Relaxed structures: Hf4FePt

Films of Hf4FePt with (101) faces were cut to different thicknesses. Each has the bulk's composition, and bare surfaces. The in-plane lattice was held at the bulk's, and all atoms relaxed.

Hf4FePt (P4/mcc), relaxed in PBEsol:
{"group": "P4/mcc", "cell": {"a": 6.335, "c": 5.534}, "sites": [["Fe", "2a", 0, 0, 0.25], ["Hf", "8m", 0.1592, 0.3143, 0], ["Pt", "2c", 0.5, 0.5, 0.25]]}

Hf4FePt (P4/mcc), relaxed in r2SCAN+rVV10:
{"group": "P4/mcc", "cell": {"a": 6.352, "c": 5.582}, "sites": [["Fe", "2a", 0, 0, 0.25], ["Hf", "8m", 0.1604, 0.3131, 0], ["Pt", "2c", 0.5, 0.5, 0.25]]}

The (101) surface of Hf4FePt (P4/mcc), 4.2 Å film, relaxed in r2SCAN:
12
Lattice="6.3729 0 0 0 8.4882 0 0 0 15.8412" pbc="T T F"
Hf 5.44 3.354 6.64
Hf 1.932 7.567 6.673
Pt 3.229 1.7 6.903
Fe 0.057 5.892 7.05
Hf 1.992 4.212 7.174
Hf 5.322 8.179 7.289
Hf 1.051 1.449 8.552
Hf 4.381 5.416 8.667
Fe 6.316 3.737 8.792
Pt 3.144 7.929 8.939
Hf 4.44 2.061 9.168
Hf 0.933 6.275 9.202

The (101) surface of Hf4FePt (P4/mcc), 4.2 Å film, relaxed in PBEsol:
12
Lattice="6.3352 0 0 0 8.4121 0 0 0 15.8412" pbc="T T F"
Hf 5.407 3.316 6.648
Hf 1.956 7.483 6.688
Pt 3.188 1.664 6.893
Fe 0.05 5.833 7.052
Hf 1.992 4.152 7.194
Hf 5.31 8.117 7.284
Hf 1.025 1.425 8.557
Hf 4.343 5.391 8.647
Fe 6.285 3.709 8.789
Pt 3.147 7.878 8.948
Hf 4.38 2.059 9.153
Hf 0.928 6.226 9.193

The (101) surface of Hf4FePt (P4/mcc), 4.2 Å film, relaxed in r2SCAN+rVV10:
12
Lattice="6.3515 0 0 0 8.4561 0 0 0 15.8412" pbc="T T F"
Hf 5.421 3.335 6.64
Hf 1.933 7.535 6.668
Pt 3.217 1.688 6.903
Fe 0.055 5.868 7.047
Hf 1.989 4.194 7.173
Hf 5.302 8.152 7.284
Hf 1.049 1.441 8.557
Hf 4.362 5.398 8.668
Fe 6.297 3.724 8.794
Pt 3.134 7.904 8.939
Hf 4.419 2.057 9.173
Hf 0.93 6.257 9.201

The (101) surface of Hf4FePt (P4/mcc), 6.3 Å film, relaxed in r2SCAN:
18
Lattice="6.3729 0 0 0 8.4882 0 0 0 17.9251" pbc="T T F"
Hf 1.926 7.474 6.634
Hf 5.389 3.496 6.664
Pt 3.275 1.68 6.807
Fe 0.081 5.93 7.084
Hf 1.99 4.203 7.224
Hf 5.237 8.225 7.216
Hf 1.056 1.526 8.574
Hf 4.364 5.58 8.725
Fe 0.022 3.896 8.963
Pt 3.115 8.14 8.963
Hf 4.364 2.212 9.2
Hf 1.056 6.265 9.351
Hf 1.99 3.589 10.701
Hf 5.237 8.055 10.709
Fe 0.081 1.862 10.841
Pt 3.275 6.111 11.118
Hf 1.926 0.317 11.291
Hf 5.389 4.295 11.261

The (101) surface of Hf4FePt (P4/mcc), 6.3 Å film, relaxed in PBEsol:
18
Lattice="6.3352 0 0 0 8.4121 0 0 0 17.9251" pbc="T T F"
Hf 1.923 7.395 6.649
Hf 5.346 3.454 6.685
Pt 3.242 1.633 6.82
Fe 0.071 5.845 7.086
Hf 1.996 4.154 7.247
Hf 5.233 8.145 7.255
Hf 1.035 1.503 8.571
Hf 4.327 5.523 8.72
Fe 0.044 3.861 8.963
Pt 3.089 8.067 8.963
Hf 4.327 2.199 9.205
Hf 1.035 6.219 9.354
Hf 1.996 3.567 10.678
Hf 5.233 7.989 10.67
Fe 0.071 1.877 10.839
Pt 3.242 6.089 11.105
Hf 5.346 4.268 11.24
Hf 1.923 0.327 11.276

The (101) surface of Hf4FePt (P4/mcc), 6.3 Å film, relaxed in r2SCAN+rVV10:
18
Lattice="6.3515 0 0 0 8.4561 0 0 0 17.9251" pbc="T T F"
Hf 1.937 7.441 6.624
Hf 5.363 3.466 6.663
Pt 3.255 1.66 6.817
Fe 0.082 5.898 7.072
Hf 1.982 4.176 7.228
Hf 5.226 8.191 7.213
Hf 1.049 1.509 8.589
Hf 4.346 5.559 8.717
Fe 0.017 3.881 8.963
Pt 3.111 8.109 8.963
Hf 4.346 2.203 9.208
Hf 1.049 6.253 9.336
Hf 1.982 3.586 10.697
Hf 5.226 8.027 10.712
Fe 0.082 1.864 10.853
Pt 3.255 6.102 11.108
Hf 1.937 0.321 11.301
Hf 5.363 4.296 11.262

The (101) surface of Hf4FePt (P4/mcc), 8.3 Å film, relaxed in r2SCAN:
24
Lattice="6.3729 0 0 0 8.4882 0 0 0 20.0091" pbc="T T F"
Hf 1.847 7.514 6.566
Hf 5.343 3.427 6.662
Pt 3.23 1.69 6.881
Fe 0.019 5.909 7.02
Hf 1.944 4.204 7.2
Hf 5.237 8.244 7.246
Hf 1.038 1.53 8.608
Hf 4.338 5.54 8.679
Pt 3.104 8.043 8.849
Fe 6.345 3.837 8.888
Hf 4.377 2.191 9.304
Hf 1.004 6.315 9.256
Hf 1.996 3.763 10.705
Hf 5.369 8.128 10.753
Fe 0.028 2.118 11.121
Pt 3.269 6.4 11.16
Hf 2.035 0.415 11.33
Hf 5.335 4.424 11.401
Hf 4.429 1.75 12.809
Hf 1.136 6.199 12.763
Fe 6.354 0.045 12.989
Pt 3.143 4.265 13.129
Hf 1.029 2.528 13.347
Hf 4.525 6.929 13.443

The (101) surface of Hf4FePt (P4/mcc), 8.3 Å film, relaxed in PBEsol:
24
Lattice="6.3352 0 0 0 8.4121 0 0 0 20.0091" pbc="T T F"
Hf 1.882 7.422 6.592
Hf 5.32 3.378 6.684
Pt 3.211 1.636 6.899
Fe 0.029 5.828 7.035
Hf 1.962 4.144 7.234
Hf 5.247 8.16 7.27
Hf 1.037 1.496 8.627
Hf 4.319 5.481 8.674
Fe 6.328 3.788 8.899
Pt 3.112 7.97 8.867
Hf 4.339 2.171 9.315
Hf 0.993 6.264 9.269
Hf 1.997 3.73 10.694
Hf 5.342 8.05 10.74
Fe 0.007 2.114 11.11
Pt 3.223 6.343 11.142
Hf 2.016 0.42 11.335
Hf 5.298 4.405 11.382
Hf 1.088 6.153 12.739
Hf 4.373 1.757 12.775
Fe 6.306 0.073 12.974
Pt 3.124 4.265 13.11
Hf 1.015 2.523 13.325
Hf 4.454 6.891 13.417

The (101) surface of Hf4FePt (P4/mcc), 8.3 Å film, relaxed in r2SCAN+rVV10:
24
Lattice="6.3515 0 0 0 8.4561 0 0 0 20.0091" pbc="T T F"
Hf 1.863 7.475 6.569
Hf 5.324 3.399 6.662
Pt 3.215 1.668 6.888
Fe 0.021 5.879 7.019
Hf 1.941 4.178 7.205
Hf 5.23 8.208 7.251
Hf 1.037 1.516 8.621
Hf 4.321 5.513 8.674
Fe 6.327 3.817 8.887
Pt 3.101 8.012 8.858
Hf 4.358 2.18 9.31
Hf 0.997 6.292 9.258
Hf 1.993 3.752 10.699
Hf 5.355 8.096 10.751
Fe 0.025 2.115 11.122
Pt 3.25 6.376 11.151
Hf 2.03 0.419 11.336
Hf 5.315 4.416 11.388
Hf 4.411 1.754 12.804
Hf 1.122 6.18 12.758
Fe 6.331 0.053 12.991
Pt 3.137 4.264 13.121
Hf 1.028 2.533 13.347
Hf 4.489 6.913 13.44
